Relaxed structures: MgZn2O3

In MgZn2O3, one Mg atom in 6 was replaced by Y or La. All runs used one cell of 36 atoms, in which the atoms and the lattice relaxed.

MgZn2O3 (Cm), relaxed in LDA (VASP):
{"group": "Cm", "cell": {"a": 5.558, "b": 9.624, "c": 5.14, "beta": 90.01}, "sites": [["Mg", "2a", 0.1692, 0.5, 0.9993], ["Mg", "2a", 0.3308, 0, 0.4991], ["O", "2a", 0.1639, 0.5, 0.6187], ["O", "2a", 0.3361, 0, 0.1186], ["O", "4b", 0.1655, 0.1665, 0.6194], ["O", "4b", 0.3346, 0.3335, 0.1195], ["Zn", "4b", 0.1681, 0.1668, 0.0011], ["Zn", "4b", 0.3319, 0.3332, 0.5013]]}

Y substituting for Mg in MgZn2O3 (Cm), 1 in 6, relaxed in LDA (VASP):
36
Lattice="-4.8664 2.8033 -5.1856 4.8664 2.8033 -5.1856 0 -5.6201 -5.1928" pbc="T T T"
Zn -1.569 -0.944 -12.974
Zn 1.569 -0.944 -12.974
Mg 0 1.849 -12.953
O -1.643 -0.921 -11.01
O 1.643 -0.921 -11.01
O 0 1.883 -10.988
Mg 0 -1.803 -10.445
Zn -1.615 0.946 -10.377
Zn 1.615 0.946 -10.377
Mg 0 3.741 -10.358
Zn -3.206 -1.884 -10.335
Zn 3.206 -1.884 -10.335
O 0 -1.778 -8.472
O -3.244 -1.883 -8.381
O 3.244 -1.883 -8.381
O -1.595 0.924 -8.396
O 1.595 0.924 -8.396
O 0 3.701 -8.383
Y 0 -3.797 -7.835
Zn -1.65 -0.917 -7.782
Zn 1.65 -0.917 -7.782
Zn -3.212 1.796 -7.776
Zn 3.212 1.796 -7.776
Mg 0 1.849 -7.738
O -1.611 -0.956 -5.817
O 1.611 -0.956 -5.817
O -3.271 1.894 -5.812
O 3.271 1.894 -5.812
O 0 -3.715 -5.702
O 0 1.893 -5.723
Zn -1.67 0.917 -5.272
Zn 1.67 0.917 -5.272
Mg 0 -1.824 -5.124
O -1.76 0.842 -3.283
O 1.76 0.842 -3.283
O 0 -1.88 -3.177

La substituting for Mg in MgZn2O3 (Cm), 1 in 6, relaxed in LDA (VASP):
36
Lattice="-4.8808 2.7989 -5.2148 4.8808 2.7989 -5.2148 0 -5.6311 -5.2327" pbc="T T T"
Zn -1.558 -0.976 -13.058
Zn 1.558 -0.976 -13.058
Mg 0 1.841 -13.054
O -1.657 -0.943 -11.093
O 1.657 -0.943 -11.093
O 0 1.873 -11.076
Mg 0 -1.818 -10.534
Zn -1.619 0.934 -10.464
Zn 1.619 0.934 -10.464
Mg 0 3.738 -10.444
Zn -3.192 -1.904 -10.344
Zn 3.192 -1.904 -10.344
O 0 -1.732 -8.571
O -1.592 0.908 -8.477
O 1.592 0.908 -8.477
O 0 3.694 -8.461
O -3.236 -1.902 -8.396
O 3.236 -1.902 -8.396
La 0 -3.846 -7.809
Zn -1.64 -0.919 -7.83
Zn 1.64 -0.919 -7.83
Zn -3.188 1.779 -7.826
Mg 0 1.84 -7.815
Zn 3.188 1.779 -7.826
O -1.607 -0.969 -5.864
O 1.607 -0.969 -5.864
O -3.282 1.912 -5.864
O 3.282 1.912 -5.864
O 0 1.885 -5.792
O 0 -3.719 -5.535
Zn -1.679 0.916 -5.331
Zn 1.679 0.916 -5.331
Mg 0 -1.796 -5.101
O -1.849 0.796 -3.363
O 1.849 0.796 -3.363
O 0 -1.848 -3.155
